Relaxed structures: GeBi2S2Te2

Hydrostatic pressure was applied to GeBi2S2Te2. The atoms and the lattice relaxed at each pressure.

GeBi2S2Te2 (I-4m2), at 2 GPa, relaxed in PBE (VASP):
{"group": "I-4m2", "cell": {"a": 5.939, "c": 10.935}, "sites": [["Bi", "2b", 0, 0, 0.5], ["Bi", "2d", 0, 0.5, 0.75], ["Ge", "2a", 0, 0, 0], ["S", "4e", 0, 0, 0.2426], ["Te", "4f", 0, 0.5, 0.038]]}

GeBi2S2Te2 (I-4m2), at 4 GPa, relaxed in PBE (VASP):
{"group": "I-4m2", "cell": {"a": 5.873, "c": 10.794}, "sites": [["Bi", "2b", 0, 0, 0.5], ["Bi", "2d", 0, 0.5, 0.75], ["Ge", "2a", 0, 0, 0], ["S", "4e", 0, 0, 0.2419], ["Te", "4f", 0, 0.5, 0.0422]]}

GeBi2S2Te2 (I-4m2), at 8 GPa, relaxed in PBE (VASP):
{"group": "I-4m2", "cell": {"a": 5.763, "c": 10.57}, "sites": [["Bi", "2b", 0, 0, 0.5], ["Bi", "2d", 0, 0.5, 0.75], ["Ge", "2a", 0, 0, 0], ["S", "4e", 0, 0, 0.2408], ["Te", "4f", 0, 0.5, 0.0495]]}
